Relaxed structures: Au2SO4

Sheets with different numbers of (001) layers were taken from layered Au2SO4, stacked as in the bulk. Each sheet stands free in vacuum, and its atoms and in-plane lattice relaxed.

Au2SO4 (Fddd), relaxed in r2SCAN+D3(BJ):
{"group": "Fddd", "origin": 2, "cell": {"a": 4.96, "b": 11.439, "c": 15.849}, "sites": [["Au", "16g", 0.125, 0.125, 0.3299], ["O", "32h", 0.046, 0.3021, 0.9312], ["S", "8b", 0.125, 0.125, 0.625]]}

Au2SO4 (Fddd), relaxed in PBE+D3(BJ):
{"group": "Fddd", "origin": 2, "cell": {"a": 5.021, "b": 11.474, "c": 16.22}, "sites": [["Au", "16g", 0.125, 0.125, 0.3312], ["O", "32h", 0.0454, 0.302, 0.9309], ["S", "8b", 0.125, 0.125, 0.625]]}

A sheet of Au2SO4 (Fddd), 1 layer, relaxed in r2SCAN+D3(BJ):
7
Lattice="6.1668 -0.0187 0 -1.9737 4.5406 0 0 0 14.8064" pbc="T T F"
O 0.418 1.108 6.506
O 3.775 3.414 6.506
Au 2.097 2.261 6.653
S 0 0 7.403
Au 3.083 -0.009 8.154
O 5.072 0.431 8.301
O -0.879 4.09 8.301

A sheet of Au2SO4 (Fddd), 1 layer, relaxed in PBE+D3(BJ):
7
Lattice="6.2044 -0.0292 0 -1.9933 4.5857 0 0 0 14.8064" pbc="T T F"
O 0.418 1.117 6.489
O 3.794 3.44 6.489
Au 2.106 2.278 6.651
S 0 0 7.403
Au 3.102 -0.015 8.156
O 5.103 0.427 8.318
O -0.892 4.129 8.318

A sheet of Au2SO4 (Fddd), 2 layers, relaxed in r2SCAN+D3(BJ):
14
Lattice="6.2275 -0.0331 0 -2.0036 4.524 0 0 0 18.8226" pbc="T T F"
O 0.41 1.115 6.506
O 3.814 3.376 6.506
Au 2.112 2.245 6.658
S 0 0 7.396
Au 3.114 -0.017 8.132
O 5.126 0.402 8.295
O -0.902 4.089 8.295
O 3.214 1.81 10.527
O 1.01 2.681 10.527
Au -1.002 2.262 10.691
S 2.112 2.245 11.427
Au 0 0 12.164
O 1.702 1.131 12.317
O 2.522 3.36 12.317

A sheet of Au2SO4 (Fddd), 2 layers, relaxed in PBE+D3(BJ):
14
Lattice="6.251 -0.0404 0 -2.0161 4.5797 0 0 0 18.8226" pbc="T T F"
O 0.411 1.123 6.436
O 3.823 3.416 6.436
Au 2.117 2.27 6.608
S 0 0 7.343
Au 3.125 -0.02 8.079
O 5.144 0.402 8.258
O -0.909 4.138 8.258
O 3.225 1.828 10.564
O 1.01 2.712 10.564
Au -1.008 2.29 10.744
S 2.117 2.27 11.48
Au 0 0 12.215
O 1.706 1.147 12.387
O 2.529 3.393 12.387

A sheet of Au2SO4 (Fddd), 4 layers, relaxed in r2SCAN+D3(BJ):
28
Lattice="6.2291 -0.0073 0 -1.9853 4.5199 0 0 0 26.855" pbc="T T F"
O 0.422 1.112 6.511
O 3.822 3.401 6.511
Au 2.122 2.256 6.67
S 0 0 7.4
Au 3.115 -0.004 8.141
O 5.127 0.436 8.297
O -0.884 4.077 8.297
O 3.224 1.818 10.521
O 1.02 2.695 10.521
Au -0.993 2.26 10.695
S 2.122 2.256 11.414
Au 0 0 12.15
O 1.709 1.143 12.308
O 2.535 3.369 12.308
O 4.824 1.139 14.547
O -0.58 3.373 14.547
Au 3.115 -0.004 14.705
S -0.993 2.26 15.441
Au 2.122 2.256 16.16
O 0.11 1.821 16.334
O 4.134 2.691 16.334
O 2.013 0.439 18.558
O 2.231 4.073 18.558
Au 0 0 18.714
S 3.115 -0.004 19.456
Au -0.993 2.26 20.185
O 3.536 1.108 20.344
O 0.708 3.404 20.344

A sheet of Au2SO4 (Fddd), 4 layers, relaxed in PBE+D3(BJ):
28
Lattice="6.26 -0.0392 0 -2.0182 4.6087 0 0 0 26.855" pbc="T T F"
O 0.419 1.122 6.417
O 3.823 3.447 6.417
Au 2.121 2.285 6.601
S 0 0 7.322
Au 3.13 -0.02 8.05
O 5.151 0.404 8.236
O -0.909 4.165 8.236
O 3.23 1.839 10.487
O 1.012 2.731 10.487
Au -1.009 2.304 10.69
S 2.121 2.285 11.396
Au 0 0 12.112
O 1.702 1.166 12.305
O 2.54 3.404 12.305
O 4.832 1.146 14.55
O -0.59 3.424 14.55
Au 3.13 -0.02 14.743
S -1.009 2.304 15.459
Au 2.121 2.285 16.165
O 0.1 1.859 16.368
O 4.142 2.711 16.368
O 2.021 0.424 18.619
O 2.221 4.146 18.619
Au 0 0 18.805
S 3.13 -0.02 19.533
Au -1.009 2.304 20.254
O 3.549 1.103 20.438
O 0.693 3.467 20.438
